Relaxed structures: Ba2LaNbO6

One point defect at a time was put into Ba2LaNbO6: O vacancy (3-fold site); La-on-Ba antisite; O interstitial. The perfect cell has 30 atoms. Its lattice was held, and the atoms relaxed.

A neutral O vacancy (3-fold site) in Ba2LaNbO6 (C2/m), 30-atom cell, spin-polarized, relaxed in PBE (VASP):
29
Lattice="-3.5643 0 5.0792 7.0431 0 5.07 5.3037 9.2066 -0.0046" pbc="T T T"
O 4.254 7.572 0.995
O 1.37 3.112 1.471
La 3.528 3.041 2.525
La -1.764 0 2.557
O 5.665 3.029 3.592
Ba -0.022 3.118 3.841
Ba 5.281 6.089 3.836
Ba 5.313 0 3.919
O 2.744 1.389 4.093
O 8.074 4.504 4.071
O 2.771 4.702 4.075
O 2.809 7.566 4.104
O 8.047 7.817 4.088
Nb 7.052 3.072 5.07
Nb 1.748 6.134 5.074
Nb 1.807 0 5.163
O 0.639 1.412 5.972
O 5.97 4.496 6.041
O 0.666 4.711 6.046
O 5.943 7.795 5.968
O 5.994 1.635 6.069
Ba -1.774 0 6.241
Ba 3.536 3.131 6.316
Ba 8.839 6.075 6.312
O 3.109 6.094 6.545
O 3.098 0 6.644
La 5.268 6.165 7.599
O 7.405 6.178 8.667
O 4.549 1.64 9.178

A neutral La-on-Ba antisite in Ba2LaNbO6 (C2/m), 30-atom cell, relaxed in PBE (VASP):
30
Lattice="-3.5643 0 5.0792 7.0431 0 5.07 5.3037 9.2066 -0.0046" pbc="T T T"
O 4.157 7.746 0.713
O 4.179 4.844 1.079
O 1.301 2.902 1.507
La -1.753 0 2.538
La 3.494 3.05 2.533
O 0.505 0 3.562
O 5.651 3.098 3.561
La 5.241 0 3.94
Ba -0.06 3.192 3.863
Ba 5.243 6.014 3.859
O 2.852 7.504 4.016
O 3.095 1.325 4.18
O 2.715 4.641 4.179
O 8.018 4.566 4.175
O 8.398 7.882 4.175
Nb 1.774 0 5.085
Nb 7.025 3.059 5.056
Nb 1.721 6.147 5.06
O 5.897 1.46 5.788
O 0.738 1.482 5.959
O 6.041 7.725 5.954
Ba -1.795 0 6.221
O 5.919 4.363 6.153
Ba 3.498 2.985 6.327
Ba 8.802 6.222 6.322
O 3.041 6.305 6.582
O 2.961 0 6.847
La 5.233 6.157 7.608
O 7.39 6.108 8.636
O 4.591 1.703 9.091

A neutral O interstitial in Ba2LaNbO6 (C2/m), 30-atom cell, relaxed in PBE (VASP):
31
Lattice="-3.5643 0 5.0792 7.0431 0 5.07 5.3037 9.2066 -0.0046" pbc="T T T"
O 4.18 7.519 1.022
Ba 1.719 0.02 1.298
O 1.414 3.267 1.455
La 3.506 3.026 2.586
La 3.483 9.194 2.637
O 5.612 8.987 3.602
O 5.604 2.897 3.724
O 2.473 1.326 3.771
Ba 0.003 3.099 3.858
Ba 5.214 6.103 3.874
O 7.996 4.446 3.983
Ba 5.183 0.076 4.073
O 2.799 4.695 4.175
O 2.765 7.531 4.189
O 8.159 7.766 4.258
Nb 6.92 9.145 5.034
Nb 7.045 3.07 5.133
Nb 1.721 6.142 5.127
O 0.697 1.359 6.039
O 5.793 7.743 5.959
O 3.411 0.603 6.118
O 5.972 4.502 6.059
O 0.73 4.662 6.119
O 6.185 1.633 6.218
Ba 8.83 6.018 6.322
Ba 3.49 3.292 6.456
O 3.079 6.128 6.627
O 8.17 8.685 6.895
La 5.266 6.203 7.649
O 7.392 6.039 8.726
O 4.586 1.642 9.261
